Relaxed structures from a DFT study of H on N's site in Si2CN4 (Aea2)

They can include metastable forms and reference structures, such as a clean host or a free molecule. Learned potentials proposed many of the starting structures, and made any amorphous part.

A periodic cell (C24HN95Si48, charge +2), relaxed in r2SCAN:
168
Lattice="0 -13.9259 0 0 0 -14.5487 10.9346 -6.963 -7.2743" pbc="T T T"
N 10.907 -8.185 -21.641
N 10.278 -16.795 -21.051
Si 7.669 -18.056 -19.4
Si 8.727 -9.763 -19.383
Si 10.396 -16.693 -19.309
C 8.219 -6.94 -19.163
N 8.37 -8.137 -19.149
N 8.092 -5.743 -19.131
C 10.923 -13.928 -19.04
N 10.873 -15.126 -18.895
N 7.515 -10.746 -18.662
N 10.261 -10.106 -18.664
N 8.869 -17.071 -18.649
Si 8.71 -16.749 -16.959
Si 7.681 -11.12 -16.988
Si 4.939 -9.802 -16.984
Si 10.414 -9.787 -16.967
Si 5.989 -4.167 -16.993
N 8.312 -15.138 -16.67
C 8.169 -13.942 -16.723
N 8.02 -12.746 -16.715
N 10.789 -8.172 -16.688
C 5.375 -6.979 -16.709
C 10.929 -6.976 -16.717
N 5.597 -5.795 -16.733
N 5.119 -8.159 -16.611
N 7.503 -17.752 -16.241
N 10.238 -17.104 -16.237
N 6.177 -10.732 -16.231
N 3.468 -10.313 -16.221
N 8.896 -10.157 -16.239
N 4.778 -3.18 -16.239
Si 7.666 -18.103 -14.565
Si 4.923 -16.785 -14.557
Si 10.396 -16.743 -14.561
Si 6.021 -11.135 -14.567
Si 0.815 -9.932 -14.586
Si 3.328 -9.932 -14.574
Si 8.728 -9.803 -14.563
Si 2.187 -4.252 -14.594
N 2.164 -8.475 -14.531
C 2.246 -7.211 -14.52
C 0.451 -14.104 -14.379
H 0.93 -13.134 -14.418
N 2.33 -6.026 -14.447
N 5.136 -15.125 -14.265
N 10.739 -15.117 -14.282
C 5.357 -13.938 -14.314
C 10.91 -13.924 -14.304
N 5.54 -12.741 -14.308
N 8.299 -8.196 -14.285
C 8.155 -7 -14.316
N 7.994 -5.806 -14.285
N 6.163 -17.706 -13.806
N 8.884 -17.139 -13.821
N 2.048 -10.827 -13.811
N 7.526 -10.803 -13.81
N 4.814 -10.1 -13.805
N 10.252 -10.126 -13.82
N 0.692 -3.853 -13.801
N 3.432 -3.384 -13.806
Si 8.703 -16.762 -12.158
Si 10.389 -9.758 -12.151
Si 2.168 -11.179 -12.12
Si 7.671 -11.136 -12.126
Si 4.924 -9.798 -12.1
Si 0.513 -4.169 -12.091
Si 5.999 -4.161 -12.133
Si 3.256 -2.921 -12.143
N 2.79 -15.219 -12.025
C 2.674 -14.02 -11.983
N 8.284 -15.149 -11.903
C 8.159 -13.951 -11.896
N 2.513 -12.823 -11.941
C 5.415 -6.972 -11.888
C 10.876 -6.941 -11.89
N 0.05 -5.768 -11.866
N 5.588 -5.781 -11.884
N 8.03 -12.755 -11.822
N 5.217 -8.162 -11.844
N 10.697 -8.132 -11.833
N 7.514 -17.749 -11.383
N 10.235 -17.076 -11.403
N 0.654 -10.802 -11.392
N 6.154 -10.757 -11.38
N 3.401 -10.213 -11.388
N 8.888 -10.158 -11.386
N 2.043 -3.866 -11.375
N 4.774 -3.194 -11.388
Si 10.318 -16.659 -9.757
Si 7.659 -18.081 -9.701
Si 4.931 -16.754 -9.709
Si 0.514 -11.128 -9.691
Si 5.992 -11.119 -9.7
Si 3.25 -9.817 -9.709
Si 8.716 -9.776 -9.724
Si 2.206 -4.184 -9.683
N 5.29 -15.126 -9.463
C 5.466 -13.935 -9.472
C 10.8 -13.852 -9.502
N 2.877 -8.193 -9.468
C 2.727 -6.998 -9.466
C 8.212 -6.962 -9.452
N 10.493 -15.014 -9.417
N 0.135 -12.743 -9.417
N 5.64 -12.742 -9.424
N 8.394 -8.154 -9.422
N 2.576 -5.803 -9.411
N 8.053 -5.77 -9.402
N 6.15 -17.718 -8.955
N 2.035 -10.777 -8.96
N 7.51 -10.735 -8.957
N 4.769 -10.154 -8.958
N 10.254 -10.138 -8.967
N 0.685 -3.814 -8.961
N 3.417 -3.189 -8.966
N 8.872 -17.107 -8.95
Si 8.693 -16.668 -7.296
Si 2.198 -11.117 -7.277
Si 7.641 -11.079 -7.281
Si 10.375 -9.961 -7.297
Si 4.914 -9.767 -7.285
Si 0.532 -4.154 -7.278
Si 6.015 -4.142 -7.275
Si 3.273 -2.818 -7.289
N 8.178 -15.078 -7.096
C 8.133 -13.876 -7.068
N 2.891 -15.125 -7.014
C 2.734 -13.93 -7.036
N 2.577 -12.735 -6.994
N 8.094 -12.673 -6.979
N 5.296 -8.146 -7.026
C 5.477 -6.954 -7.035
N 0.141 -5.768 -6.985
N 5.666 -5.764 -6.98
N 7.552 -17.701 -6.529
N 0.685 -10.739 -6.536
N 6.143 -10.725 -6.53
N 3.407 -10.134 -6.526
N 8.882 -10.096 -6.532
N 2.057 -3.795 -6.546
N 4.794 -3.169 -6.537
Si 4.941 -16.732 -4.863
Si 0.518 -11.101 -4.87
Si 5.99 -11.1 -4.858
Si 2.212 -4.142 -4.873
Si 3.248 -9.779 -4.85
N 5.318 -15.112 -4.575
C 5.465 -13.916 -4.611
N 0.111 -12.711 -4.596
N 5.609 -12.718 -4.58
N 2.838 -8.165 -4.551
C 2.7 -6.966 -4.596
N 2.552 -5.769 -4.567
N 6.148 -17.72 -4.116
N 2.04 -10.783 -4.101
N 4.781 -10.115 -4.112
N 0.702 -3.732 -4.13
N 3.424 -3.169 -4.114
Si 0.546 -4.117 -2.483
Si 2.135 -11.115 -2.422
Si 3.273 -2.811 -2.444
N 2.866 -15.102 -2.166
C 2.555 -13.937 -2.169
N 0.165 -5.727 -2.218
N 2.177 -12.785 -2.065
N 0.72 -10.431 -1.657
N 2.052 -3.802 -1.69

A periodic cell (C12HN47Si24, charge +2), relaxed in r2SCAN:
84
Lattice="10.9346 0 0 5.4673 -6.963 -7.2743 5.4673 6.963 -7.2743" pbc="T T T"
C 16.369 -0.003 -14.289
N 13.437 1.166 -12.023
C 13.607 -0.025 -11.935
C 19.102 0.002 -11.852
N 13.744 -1.217 -11.832
N 19.227 -1.198 -11.8
N 18.984 1.201 -11.847
Si 7.647 -4.153 -9.686
Si 13.12 -4.17 -9.691
Si 10.405 -2.829 -9.693
Si 15.784 -2.744 -9.737
Si 11.436 2.791 -9.684
Si 16.924 2.834 -9.71
Si 8.724 4.144 -9.69
Si 14.149 4.14 -9.699
N 10.726 -1.214 -9.351
N 16.161 -1.151 -9.381
C 10.914 -0.024 -9.417
C 16.358 0.038 -9.441
N 11.098 1.166 -9.418
N 16.559 1.221 -9.418
N 14.31 -3.15 -8.953
N 15.679 3.774 -8.951
N 11.604 -3.82 -8.948
N 17.057 -3.67 -8.949
N 8.892 -3.231 -8.946
N 7.478 3.231 -8.938
N 12.951 3.166 -8.938
N 10.224 3.771 -8.938
H 6.682 -6.424 -7.725
C 6.051 6.677 -7.365
Si 11.454 -4.168 -7.268
Si 6.079 -3.515 -7.307
Si 8.789 -2.789 -7.294
Si 14.109 -2.779 -7.288
Si 7.654 2.817 -7.279
Si 13.096 2.825 -7.258
Si 15.805 3.971 -7.28
Si 10.378 4.143 -7.261
N 5.417 5.741 -7.155
N 8.245 -1.212 -7.087
C 8.147 -0.005 -7.089
N 11.047 -5.77 -6.963
N 13.748 -1.17 -6.991
C 13.652 0.032 -7.01
N 8.012 1.188 -7.039
N 13.567 1.233 -6.96
N 10.74 5.766 -7.003
N 12.971 -3.802 -6.521
N 7.511 -3.731 -6.518
N 10.255 -3.157 -6.521
N 15.654 -3.109 -6.489
N 6.131 3.161 -6.505
N 11.588 3.166 -6.511
N 8.851 3.787 -6.523
N 14.312 3.834 -6.51
Si 7.638 -4.154 -4.83
Si 13.111 -4.149 -4.845
Si 4.907 -2.797 -4.773
Si 10.378 -2.81 -4.838
Si 5.969 2.807 -4.815
Si 11.435 2.807 -4.84
Si 8.693 4.13 -4.848
Si 14.164 4.157 -4.813
C 5.442 0.002 -4.58
C 10.87 0.009 -4.578
N 5.529 1.202 -4.556
N 5.356 -1.201 -4.548
N 10.699 -1.184 -4.548
N 11.032 1.203 -4.534
N 6.118 -3.817 -4.098
N 11.599 -3.776 -4.099
N 3.385 -3.165 -4.091
N 8.861 -3.201 -4.093
N 7.498 3.138 -4.098
N 12.967 3.135 -4.085
N 4.766 3.817 -4.101
N 10.224 3.812 -4.111
N 2.963 -1.15 -2.201
C 2.686 0.014 -2.171
C 8.2 -0.006 -2.164
N 8.334 -1.204 -2.133
N 8.089 1.193 -2.117
N 2.311 1.162 -1.985

A periodic cell (C24HN95Si48, charge +2), relaxed in r2SCAN:
168
Lattice="0 -13.9259 0 0 0 -14.5487 10.9346 -6.963 -7.2743" pbc="T T T"
N 10.905 -8.178 -21.712
N 10.205 -17.054 -21.044
Si 7.662 -18.071 -19.4
Si 8.732 -9.778 -19.38
Si 10.383 -16.723 -19.327
C 8.22 -6.956 -19.175
N 8.086 -5.759 -19.159
N 10.808 -15.115 -19.127
N 8.379 -8.15 -19.148
N 7.522 -10.756 -18.655
N 10.261 -10.13 -18.661
N 8.87 -17.095 -18.639
Si 8.719 -16.749 -16.954
Si 7.688 -11.119 -16.977
Si 4.968 -9.79 -16.994
Si 10.418 -9.785 -16.972
Si 5.998 -4.159 -16.978
N 8.347 -15.13 -16.688
C 8.2 -13.935 -16.727
N 8.054 -12.739 -16.707
N 5.292 -8.166 -16.694
N 10.793 -8.165 -16.711
C 5.454 -6.971 -16.733
N 5.607 -5.777 -16.706
N 7.511 -17.736 -16.228
N 10.247 -17.106 -16.231
N 6.173 -10.754 -16.232
N 3.454 -10.183 -16.231
N 8.902 -10.143 -16.234
N 4.788 -3.174 -16.228
H 1.229 -13.373 -14.988
C 0.602 -14.204 -14.652
Si 7.67 -18.09 -14.552
Si 4.954 -16.742 -14.55
Si 10.406 -16.742 -14.553
Si 6.033 -11.118 -14.557
Si 0.64 -10.462 -14.595
Si 8.745 -9.784 -14.557
Si 3.37 -9.74 -14.579
Si 2.233 -4.12 -14.568
N 2.878 -8.145 -14.367
C 2.75 -6.943 -14.379
N 5.306 -15.116 -14.285
N 10.778 -15.123 -14.28
C 5.47 -13.923 -14.314
N 5.613 -12.726 -14.283
N 8.352 -8.17 -14.279
C 8.198 -6.975 -14.308
N 2.59 -5.753 -14.342
N 8.041 -5.781 -14.273
N 6.155 -17.721 -13.802
N 8.885 -17.106 -13.818
N 7.54 -10.77 -13.807
N 2.074 -10.654 -13.801
N 4.825 -10.128 -13.798
N 10.265 -10.131 -13.813
N 0.706 -3.781 -13.797
N 3.426 -3.157 -13.804
Si 8.717 -16.742 -12.152
N 2.522 -12.738 -12.057
Si 2.199 -11.089 -12.111
Si 7.684 -11.117 -12.13
Si 4.957 -9.784 -12.111
Si 10.409 -9.771 -12.142
Si 5.998 -4.152 -12.126
Si 0.55 -4.14 -12.103
Si 3.281 -2.818 -12.12
C 2.715 -13.927 -11.962
N 2.87 -15.116 -11.865
N 8.349 -15.127 -11.851
C 8.201 -13.93 -11.883
C 0.012 -6.954 -11.882
C 5.457 -6.964 -11.873
C 10.922 -6.955 -11.872
N 0.159 -5.761 -11.872
N 8.056 -12.735 -11.844
N 5.293 -8.158 -11.844
N 10.773 -8.15 -11.837
N 5.615 -5.77 -11.842
N 7.519 -17.723 -11.386
N 10.245 -17.085 -11.402
N 0.679 -10.755 -11.378
N 6.168 -10.757 -11.376
N 3.432 -10.161 -11.374
N 8.896 -10.134 -11.383
N 2.063 -3.786 -11.378
N 4.793 -3.164 -11.379
Si 10.341 -16.667 -9.762
Si 7.67 -18.073 -9.712
Si 4.947 -16.743 -9.699
Si 0.531 -11.118 -9.687
Si 5.997 -11.113 -9.701
Si 3.268 -9.784 -9.694
Si 8.718 -9.769 -9.72
Si 2.219 -4.151 -9.696
C 5.488 -13.931 -9.453
C 10.931 -13.882 -9.457
C 2.743 -6.968 -9.47
C 8.241 -6.947 -9.45
C 0.011 -0.009 -9.464
N 5.336 -15.126 -9.422
N 10.745 -15.074 -9.412
N 0.166 -12.74 -9.441
N 5.642 -12.736 -9.421
N 2.89 -8.164 -9.444
N 8.394 -8.144 -9.412
N 2.594 -5.773 -9.441
N 8.119 -5.749 -9.408
N 6.158 -17.732 -8.959
N 8.871 -17.064 -8.963
N 2.049 -10.757 -8.956
N 7.513 -10.733 -8.954
N 4.782 -10.143 -8.952
N 10.247 -10.147 -8.966
N 0.697 -3.799 -8.961
N 3.43 -3.172 -8.958
Si 8.664 -16.707 -7.295
Si 2.204 -11.118 -7.277
Si 7.645 -11.092 -7.284
Si 10.365 -9.956 -7.297
Si 4.928 -9.78 -7.277
Si 0.54 -4.154 -7.282
Si 5.993 -4.158 -7.283
Si 3.27 -2.818 -7.281
N 2.894 -15.125 -6.999
N 8.348 -15.089 -7.002
C 2.737 -13.931 -7.031
C 8.205 -13.893 -7.033
N 2.581 -12.736 -6.998
N 8.08 -12.697 -7
N 5.315 -8.164 -7.003
C -0.001 -6.965 -7.036
C 5.475 -6.97 -7.032
N 0.155 -5.77 -7.002
N 5.643 -5.777 -6.996
N 7.513 -17.709 -6.53
N 0.688 -10.756 -6.53
N 6.147 -10.752 -6.528
N 3.414 -10.139 -6.528
N 8.878 -10.111 -6.529
N 2.06 -3.802 -6.54
N 4.788 -3.179 -6.537
Si 4.948 -16.75 -4.865
Si 0.529 -11.114 -4.861
Si 6.002 -11.12 -4.854
Si 3.269 -9.781 -4.854
Si 2.215 -4.154 -4.869
N 5.333 -15.132 -4.585
C 5.482 -13.937 -4.615
N 0.137 -12.722 -4.55
N 5.629 -12.74 -4.579
N 2.874 -8.169 -4.557
C 2.725 -6.972 -4.597
N 2.57 -5.777 -4.565
N 6.151 -17.732 -4.106
N 2.054 -10.775 -4.1
N 4.788 -10.143 -4.112
N 0.7 -3.772 -4.12
N 3.43 -3.18 -4.116
Si 0.559 -4.119 -2.458
Si 3.298 -2.809 -2.453
Si 2.211 -11.099 -2.433
N 2.971 -15.067 -2.233
C 2.707 -13.9 -2.196
N 0.189 -5.734 -2.144
N 2.349 -12.746 -2.007
N 0.685 -10.62 -1.689
N 2.046 -3.714 -1.68

A periodic cell (C12HN47Si24, charge +2), relaxed in r2SCAN:
84
Lattice="10.9346 0 0 5.4673 -6.963 -7.2743 5.4673 6.963 -7.2743" pbc="T T T"
C 16.41 -0.018 -14.332
C 11.342 -0.271 -13.89
H 11.946 0.524 -13.406
N 13.283 1.142 -12.206
C 13.654 0.001 -11.985
N 19.229 -1.215 -11.861
C 19.117 -0.014 -11.898
N 19.025 1.188 -11.881
N 13.903 -1.161 -11.824
Si 15.819 -2.768 -9.775
Si 7.682 -4.175 -9.722
Si 13.144 -4.164 -9.739
Si 10.425 -2.834 -9.736
Si 11.447 2.8 -9.722
Si 16.932 2.816 -9.738
Si 8.717 4.138 -9.715
Si 14.168 4.128 -9.735
C 10.944 -0.025 -9.485
C 16.355 0.021 -9.47
N 11.1 1.169 -9.498
N 16.492 1.214 -9.454
N 10.792 -1.22 -9.42
N 16.213 -1.177 -9.409
N 11.625 -3.83 -8.993
N 17.084 -3.696 -8.992
N 8.907 -3.208 -8.99
N 14.339 -3.157 -8.989
N 12.968 3.149 -8.978
N 7.5 3.165 -8.974
N 10.235 3.775 -8.979
N 15.706 3.799 -8.987
Si 6.097 -3.527 -7.355
Si 11.466 -4.182 -7.312
Si 8.825 -2.767 -7.338
Si 14.125 -2.805 -7.321
Si 7.68 2.826 -7.302
Si 13.106 2.797 -7.301
Si 15.815 3.977 -7.316
Si 10.409 4.14 -7.305
N 8.353 -1.173 -7.125
C 8.216 0.026 -7.087
C 13.658 0.002 -7.052
N 11.041 -5.779 -7.004
N 13.76 -1.2 -7.021
N 8.053 1.214 -6.991
N 13.567 1.202 -7.017
N 5.354 5.74 -7
N 10.837 5.746 -7.041
N 12.985 -3.832 -6.562
N 7.529 -3.672 -6.556
N 10.282 -3.163 -6.559
N 11.596 3.13 -6.551
N 6.149 3.168 -6.551
N 8.87 3.835 -6.564
N 14.322 3.802 -6.552
N 15.673 -3.132 -6.533
Si 13.142 -4.16 -4.878
Si 7.644 -4.126 -4.884
Si 10.408 -2.842 -4.874
Si 5.994 2.822 -4.862
Si 11.454 2.776 -4.875
Si 8.736 4.145 -4.885
Si 14.169 4.134 -4.855
Si 4.911 -2.791 -4.821
N 5.335 -1.185 -4.631
N 10.696 -1.214 -4.565
C 5.47 0.013 -4.635
C 10.882 -0.023 -4.605
N 5.611 1.208 -4.59
N 11.054 1.17 -4.575
N 6.137 -3.788 -4.132
N 11.625 -3.811 -4.135
N 8.894 -3.253 -4.122
N 3.401 -3.16 -4.12
N 12.983 3.113 -4.124
N 7.51 3.194 -4.136
N 4.779 3.816 -4.146
N 10.249 3.793 -4.148
C 8.21 -0.014 -2.254
N 2.89 -1.195 -2.168
N 8.33 -1.214 -2.216
C 2.666 -0.014 -2.156
N 8.102 1.186 -2.225
N 2.409 1.164 -2.052

A periodic cell (C24HN95Si48, charge +2), relaxed in r2SCAN:
168
Lattice="0 -13.9259 0 0 0 -14.5487 10.9346 -6.963 -7.2743" pbc="T T T"
N 10.823 -8.183 -21.524
N 10.197 -17.067 -21.051
Si 7.656 -18.075 -19.4
Si 8.716 -9.787 -19.384
Si 10.367 -16.71 -19.338
N 10.784 -15.098 -19.152
N 8.343 -8.16 -19.161
C 8.208 -6.961 -19.181
N 8.106 -5.761 -19.162
N 7.513 -10.765 -18.655
N 10.249 -10.118 -18.663
N 8.861 -17.091 -18.643
Si 8.707 -16.75 -16.956
Si 7.677 -11.123 -16.976
Si 4.961 -9.79 -16.999
Si 10.407 -9.785 -16.971
Si 5.984 -4.159 -16.979
N 8.342 -15.131 -16.686
C 8.194 -13.936 -16.722
N 8.048 -12.741 -16.698
N 5.304 -8.169 -16.701
N 10.786 -8.163 -16.711
C 5.455 -6.973 -16.735
N 5.6 -5.778 -16.703
N 7.499 -17.736 -16.231
N 10.235 -17.109 -16.234
N 6.162 -10.76 -16.232
N 3.444 -10.16 -16.237
N 8.891 -10.144 -16.237
N 4.777 -3.173 -16.228
Si 7.659 -18.095 -14.556
Si 4.951 -16.735 -14.555
Si 10.395 -16.747 -14.555
Si 6.024 -11.12 -14.557
Si 0.63 -10.471 -14.612
Si 8.738 -9.789 -14.558
Si 3.369 -9.721 -14.585
Si 2.229 -4.109 -14.564
N 2.919 -8.118 -14.351
C 2.773 -6.919 -14.351
N 5.341 -15.119 -14.288
N 10.77 -15.128 -14.284
C 5.478 -13.923 -14.312
C 10.928 -13.933 -14.316
N 5.596 -12.724 -14.268
N 8.345 -8.175 -14.28
C 8.191 -6.98 -14.31
N 8.034 -5.786 -14.278
N 2.603 -5.731 -14.296
C 0.411 -0.271 -13.866
N 6.141 -17.732 -13.807
N 8.873 -17.11 -13.821
N 7.534 -10.775 -13.809
N 2.062 -10.615 -13.804
N 4.819 -10.127 -13.801
N 10.257 -10.137 -13.813
N 0.698 -3.772 -13.801
N 3.415 -3.125 -13.801
H 0.996 -13.39 -13.398
Si 8.707 -16.75 -12.154
N 2.371 -12.763 -12.168
Si 2.18 -11.07 -12.128
Si 7.682 -11.124 -12.131
Si 4.955 -9.796 -12.116
Si 10.405 -9.772 -12.142
Si 5.995 -4.166 -12.131
Si 0.54 -4.124 -12.108
Si 3.296 -2.812 -12.115
C 2.732 -13.91 -11.963
C 8.194 -13.939 -11.884
C 5.444 -6.976 -11.87
C 10.918 -6.956 -11.876
C 0.003 -6.939 -11.893
N 0.165 -5.748 -11.87
N 2.972 -15.075 -11.819
N 8.339 -15.135 -11.85
N 8.052 -12.743 -11.848
N 5.27 -8.169 -11.833
N 10.766 -8.151 -11.847
N 5.608 -5.783 -11.846
N 7.513 -17.736 -11.389
N 10.237 -17.087 -11.408
N 6.166 -10.763 -11.379
N 0.67 -10.73 -11.382
N 3.437 -10.207 -11.372
N 8.89 -10.139 -11.384
N 2.049 -3.745 -11.381
N 4.794 -3.18 -11.374
Si 10.336 -16.671 -9.768
Si 7.665 -18.082 -9.714
Si 4.945 -16.755 -9.694
Si 0.522 -11.109 -9.694
Si 5.994 -11.121 -9.705
Si 3.263 -9.794 -9.698
Si 8.712 -9.772 -9.72
Si 2.211 -4.145 -9.704
C 5.483 -13.941 -9.456
C 10.906 -13.881 -9.458
N 0.164 -12.738 -9.484
N 2.881 -8.168 -9.489
C 2.734 -6.971 -9.512
N 2.582 -5.776 -9.489
C 0.004 -0.006 -9.479
N 5.335 -15.136 -9.422
N 10.73 -15.075 -9.413
N 5.63 -12.744 -9.43
N 8.375 -8.153 -9.402
C 8.227 -6.957 -9.448
N 8.103 -5.759 -9.414
N 6.155 -17.74 -8.957
N 8.866 -17.075 -8.967
N 2.04 -10.759 -8.959
N 7.51 -10.746 -8.957
N 4.776 -10.151 -8.957
N 10.249 -10.124 -8.967
N 0.691 -3.797 -8.964
N 3.426 -3.181 -8.956
Si 8.656 -16.719 -7.301
Si 2.195 -11.121 -7.279
Si 7.634 -11.107 -7.287
Si 10.352 -9.95 -7.3
Si 4.921 -9.788 -7.28
Si 0.533 -4.157 -7.284
Si 5.985 -4.167 -7.28
Si 3.264 -2.823 -7.279
N 2.889 -15.128 -7.008
N 8.338 -15.104 -7.004
C 2.731 -13.934 -7.039
C 8.192 -13.908 -7.037
N 2.573 -12.739 -7.01
N 8.064 -12.712 -7.005
N 5.31 -8.172 -7.007
C 5.468 -6.979 -7.033
N 0.151 -5.776 -7.012
N 5.634 -5.786 -6.996
N 7.506 -17.719 -6.531
N 0.677 -10.761 -6.535
N 6.138 -10.762 -6.531
N 3.407 -10.142 -6.534
N 8.867 -10.131 -6.53
N 2.051 -3.803 -6.539
N 4.781 -3.186 -6.535
Si 4.938 -16.754 -4.861
Si 0.524 -11.115 -4.864
Si 5.992 -11.128 -4.855
Si 3.26 -9.782 -4.859
Si 2.208 -4.152 -4.865
N 5.33 -15.139 -4.581
C 5.475 -13.943 -4.613
N 0.133 -12.723 -4.556
N 5.622 -12.747 -4.58
N 2.876 -8.166 -4.567
C 2.725 -6.97 -4.603
N 2.568 -5.775 -4.569
N 6.142 -17.742 -4.109
N 2.045 -10.767 -4.104
N 4.78 -10.148 -4.117
N 0.692 -3.776 -4.117
N 3.42 -3.174 -4.112
Si 0.55 -4.121 -2.454
Si 2.213 -11.105 -2.437
Si 3.278 -2.8 -2.446
N 2.908 -15.089 -2.18
C 2.674 -13.91 -2.161
N 0.15 -5.731 -2.143
N 2.405 -12.734 -2.048
N 0.68 -10.624 -1.702
N 2.044 -3.744 -1.681

A periodic cell (C12HN47Si24), relaxed in r2SCAN:
84
Lattice="10.9346 0 0 5.4673 -6.963 -7.2743 5.4673 6.963 -7.2743" pbc="T T T"
C 16.436 -0.008 -14.308
C 20.927 -0.129 -14.107
N 13.536 1.225 -11.962
N 19.227 -1.249 -11.864
C 13.693 0.031 -11.927
N 13.842 -1.163 -11.839
C 19.102 -0.048 -11.841
N 18.954 1.145 -11.742
Si 13.172 -4.159 -9.71
Si 7.711 -4.137 -9.678
Si 10.453 -2.821 -9.702
Si 15.897 -2.801 -9.69
Si 11.491 2.81 -9.706
Si 16.968 2.825 -9.693
Si 14.213 4.132 -9.688
Si 8.775 4.155 -9.707
N 10.876 -1.208 -9.451
C 10.973 -0.007 -9.488
N 11.07 1.194 -9.466
N 16.222 -1.169 -9.405
C 16.406 0.021 -9.425
N 16.58 1.215 -9.377
N 11.659 -3.808 -8.951
N 8.935 -3.148 -8.95
N 17.136 -3.738 -8.95
N 14.391 -3.206 -8.946
N 13.013 3.124 -8.949
N 7.544 3.211 -8.946
N 10.287 3.792 -8.949
N 15.741 3.795 -8.947
Si 11.499 -4.164 -7.27
Si 6.094 -4.1 -7.269
Si 14.23 -2.879 -7.264
Si 8.822 -2.746 -7.278
Si 13.135 2.75 -7.271
Si 7.705 2.874 -7.27
Si 10.45 4.145 -7.271
Si 15.845 4.083 -7.273
H 5.982 -5.528 -7.06
N 8.542 -1.1 -7.059
N 11.048 -5.769 -7
N 13.842 -1.26 -6.975
C 13.65 -0.072 -7.026
C 8.282 0.075 -7.043
N 13.45 1.116 -7.016
N 8.026 1.25 -6.967
N 10.883 5.753 -7.005
N 15.99 5.796 -7.031
N 13.025 -3.865 -6.515
N 7.577 -3.64 -6.512
N 15.745 -3.216 -6.522
N 10.322 -3.149 -6.521
N 11.635 3.142 -6.515
N 6.195 3.255 -6.519
N 14.366 3.687 -6.503
N 8.923 3.835 -6.523
Si 7.719 -4.095 -4.867
Si 4.97 -2.824 -4.86
Si 6.031 2.835 -4.855
Si 13.175 -4.194 -4.829
Si 10.454 -2.814 -4.839
Si 11.476 2.808 -4.831
Si 14.204 4.103 -4.837
Si 8.765 4.181 -4.842
C 5.49 0.009 -4.666
N 5.33 -1.186 -4.641
C 10.944 0.002 -4.578
N 5.644 1.206 -4.643
N 10.847 -1.198 -4.547
N 11.035 1.204 -4.542
N 6.205 -3.765 -4.099
N 11.659 -3.797 -4.094
N 3.463 -3.202 -4.102
N 8.939 -3.172 -4.085
N 13.008 3.118 -4.091
N 7.545 3.194 -4.107
N 4.805 3.789 -4.103
N 10.284 3.822 -4.097
N 2.965 -1.171 -2.198
N 8.294 -1.229 -2.156
C 2.783 0.019 -2.163
C 8.183 -0.028 -2.214
N 8.057 1.169 -2.22
N 2.603 1.209 -2.067

A periodic cell (C12HN47Si24, charge +2), relaxed in HSE06:
84
Lattice="10.9346 0 0 5.4673 -6.963 -7.2743 5.4673 6.963 -7.2743" pbc="T T T"
C 16.389 -0.001 -14.285
N 13.432 1.185 -12.047
C 13.614 0.002 -11.945
N 13.771 -1.181 -11.83
N 19.249 -1.192 -11.812
C 19.119 0.001 -11.849
N 18.999 1.194 -11.842
Si 13.136 -4.166 -9.676
Si 7.655 -4.149 -9.661
Si 10.416 -2.832 -9.676
Si 15.795 -2.74 -9.717
Si 11.44 2.791 -9.668
Si 16.929 2.832 -9.692
Si 14.155 4.136 -9.674
Si 8.729 4.153 -9.669
N 10.735 -1.21 -9.358
C 10.923 -0.026 -9.424
C 16.378 0.033 -9.421
N 11.11 1.157 -9.439
N 16.6 1.205 -9.428
N 16.16 -1.146 -9.346
N 11.62 -3.819 -8.929
N 17.07 -3.656 -8.922
N 8.908 -3.237 -8.921
N 14.326 -3.153 -8.929
N 12.947 3.171 -8.917
N 7.475 3.252 -8.913
N 15.675 3.749 -8.923
N 10.225 3.765 -8.919
Si 6.088 -3.476 -7.285
Si 8.813 -2.769 -7.275
Si 14.112 -2.779 -7.266
Si 7.67 2.841 -7.255
Si 15.803 3.97 -7.257
Si 11.465 -4.169 -7.248
Si 13.094 2.817 -7.242
Si 10.393 4.151 -7.247
N 16.282 5.766 -7.19
N 8.335 -1.167 -7.106
C 8.192 0.027 -7.085
N 11.057 -5.773 -6.952
N 13.729 -1.174 -6.987
C 13.628 0.021 -7.006
N 8.02 1.208 -7.023
N 13.535 1.215 -6.967
N 10.775 5.773 -7.018
N 12.983 -3.809 -6.502
N 7.516 -3.67 -6.494
N 10.273 -3.156 -6.498
N 15.659 -3.09 -6.467
N 6.148 3.187 -6.485
N 11.593 3.171 -6.486
N 8.866 3.814 -6.503
N 14.318 3.806 -6.485
Si 13.129 -4.151 -4.824
Si 7.647 -4.13 -4.818
Si 4.913 -2.786 -4.753
Si 10.395 -2.81 -4.816
Si 5.982 2.817 -4.801
Si 11.435 2.809 -4.815
Si 8.7 4.158 -4.829
Si 14.169 4.152 -4.792
C 5.456 0.011 -4.564
C 10.879 0.008 -4.563
N 5.565 1.203 -4.561
N 5.346 -1.183 -4.526
N 10.72 -1.18 -4.53
N 11.033 1.198 -4.531
N 6.13 -3.797 -4.075
N 11.617 -3.776 -4.08
N 3.396 -3.16 -4.066
N 8.878 -3.199 -4.068
N 12.966 3.142 -4.06
N 7.502 3.165 -4.078
N 4.771 3.808 -4.081
N 10.228 3.821 -4.09
N 2.986 -1.129 -2.186
C 8.216 -0.006 -2.16
N 8.363 -1.197 -2.126
C 2.68 0.018 -2.149
N 8.097 1.187 -2.13
N 2.272 1.156 -1.985
H 0.969 0.588 -0.7
C 0.395 -0.238 -0.249
